Relaxed structures: Hf4SSe7

One point defect at a time was put into Hf4SSe7: Se vacancy (site 3 of 7); Hf interstitial. The perfect cell has 24 atoms. Its lattice was held, and the atoms relaxed.

Hf4SSe7 (Pm), relaxed in r2SCAN+D3(BJ):
{"group": "Pm", "cell": {"a": 6.466, "b": 3.738, "c": 12.355, "beta": 90.05}, "sites": [["Hf", "1a", 0.0002, 0, 0.5012], ["Hf", "1a", 0.0023, 0, 0.9968], ["Hf", "1b", 0.4971, 0.5, 0.9958], ["Hf", "1b", 0.5002, 0.5, 0.5003], ["S", "1a", 0.3331, 0, 0.8852], ["Se", "1a", 0.3331, 0, 0.374], ["Se", "1a", 0.6663, 0, 0.6269], ["Se", "1a", 0.6674, 0, 0.1231], ["Se", "1b", 0.1656, 0.5, 0.1243], ["Se", "1b", 0.1679, 0.5, 0.6275], ["Se", "1b", 0.8328, 0.5, 0.8705], ["Se", "1b", 0.8341, 0.5, 0.3745]]}

Hf4SSe7 (Pm), relaxed in rVV10:
{"group": "Pm", "cell": {"a": 6.539, "b": 3.782, "c": 12.338, "beta": 90.06}, "sites": [["Hf", "1a", 0.0004, 0, 0.5013], ["Hf", "1a", 0.0024, 0, 0.9967], ["Hf", "1b", 0.4971, 0.5, 0.9952], ["Hf", "1b", 0.5003, 0.5, 0.5001], ["S", "1a", 0.3332, 0, 0.8836], ["Se", "1a", 0.3328, 0, 0.3713], ["Se", "1a", 0.666, 0, 0.6294], ["Se", "1a", 0.6674, 0, 0.1256], ["Se", "1b", 0.1656, 0.5, 0.1269], ["Se", "1b", 0.168, 0.5, 0.6303], ["Se", "1b", 0.8328, 0.5, 0.8678], ["Se", "1b", 0.834, 0.5, 0.3719]]}

A neutral Se vacancy (site 3 of 7) in Hf4SSe7 (Pm), 24-atom cell, spin-polarized, relaxed in r2SCAN+D3(BJ):
23
Lattice="-6.4664 3.7385 0.0027 6.4664 3.7385 -0.0027 0.0051 3.7385 -12.3551" pbc="T T T"
Se 1.084 5.63 -10.802
Se 4.299 7.477 -10.821
Se 1.084 9.324 -10.802
Se 2.164 3.738 -7.743
Se -1.075 5.614 -7.737
Se 5.391 5.601 -7.74
Se 2.157 7.477 -7.732
Hf 0.003 3.738 -6.182
Hf -3.23 5.607 -6.17
Hf 3.236 5.609 -6.173
Hf 0.004 7.477 -6.163
Se -2.15 3.738 -4.613
Se -5.384 5.612 -4.604
Se 1.082 5.603 -4.607
Se -2.155 7.477 -4.604
Se -1.08 1.874 -1.574
Se -1.08 5.603 -1.574
S 2.158 3.738 -1.485
S -4.274 3.738 -1.355
Hf 3.177 1.938 -0.097
Hf 0.06 3.738 -0.066
Hf 3.177 5.539 -0.097
Hf -6.452 3.738 -0.007

A neutral Se vacancy (site 3 of 7) in Hf4SSe7 (Pm), 24-atom cell, spin-polarized, relaxed in rVV10 (doubtful):
23
Lattice="-6.539 3.7818 0.0034 6.539 3.7818 -0.0034 0.0065 3.7818 -12.3381" pbc="T T T"
Se 1.097 5.695 -10.754
Se 4.353 7.564 -10.779
Se 1.097 9.433 -10.754
Se 2.189 3.782 -7.767
Se -1.091 5.683 -7.761
Se 5.448 5.663 -7.764
Se 2.177 7.564 -7.755
Hf 0.002 3.782 -6.18
Hf -3.267 5.672 -6.162
Hf 3.272 5.674 -6.166
Hf 0.003 7.564 -6.154
Se -2.175 3.782 -4.576
Se -5.447 5.679 -4.564
Se 1.092 5.667 -4.567
Se -2.183 7.564 -4.561
Se -1.096 1.902 -1.6
Se -1.096 5.661 -1.6
S 2.179 3.782 -1.481
S -4.316 3.782 -1.374
Hf 3.219 1.956 -0.099
Hf 0.068 3.782 -0.078
Hf 3.219 5.607 -0.099
Hf -6.515 3.782 0

A neutral Hf interstitial in Hf4SSe7 (Pm), 24-atom cell, relaxed in r2SCAN+D3(BJ):
25
Lattice="-6.4664 3.7385 0.0027 6.4664 3.7385 -0.0027 0.0051 3.7385 -12.3551" pbc="T T T"
Se 1.078 5.608 -10.798
Se 4.345 7.431 -10.8
Se -2.122 7.523 -10.798
Se 1.018 9.346 -10.777
Hf -3.226 5.608 -9.284
Se 2.135 3.783 -7.776
Se -1.018 5.608 -7.773
Se 2.135 7.433 -7.776
Se 5.395 5.608 -7.747
Hf -3.227 5.608 -6.172
Hf -0.023 3.686 -6.119
Hf 3.298 5.608 -6.125
Hf -0.023 7.53 -6.119
Se 1.084 5.608 -4.65
Se -2.159 3.748 -4.575
Se -5.37 5.608 -4.57
Se -2.159 7.467 -4.575
Se -1.094 1.869 -1.626
S -4.307 3.731 -1.456
S 2.16 3.746 -1.459
Se -1.081 5.608 -1.549
Hf 3.147 1.869 -0.095
Hf 0.05 3.685 -0.087
Hf -6.416 3.792 -0.085
Hf 3.208 5.608 -0.04

A neutral Hf interstitial in Hf4SSe7 (Pm), 24-atom cell, relaxed in rVV10:
25
Lattice="-6.539 3.7818 0.0034 6.539 3.7818 -0.0034 0.0065 3.7818 -12.3381" pbc="T T T"
Se 1.092 5.673 -10.776
Se 4.398 7.51 -10.791
Se -2.141 7.617 -10.787
Se 1.022 9.455 -10.763
Hf -3.26 5.673 -9.272
Se 2.156 3.833 -7.765
Se -1.021 5.673 -7.761
Se 2.156 7.512 -7.765
Se 5.457 5.673 -7.744
Hf -0.024 3.725 -6.077
Hf -3.263 5.673 -6.125
Hf 3.339 5.673 -6.086
Hf -0.024 7.62 -6.077
Se 1.098 5.673 -4.584
Se -2.184 3.792 -4.507
Se -5.427 5.673 -4.5
Se -2.184 7.553 -4.507
Se -1.107 1.891 -1.684
Se -1.092 5.673 -1.604
S -4.355 3.774 -1.508
S 2.184 3.789 -1.511
Hf 3.177 1.891 -0.133
Hf 0.054 3.724 -0.12
Hf -6.485 3.84 -0.116
Hf 3.241 5.673 -0.084
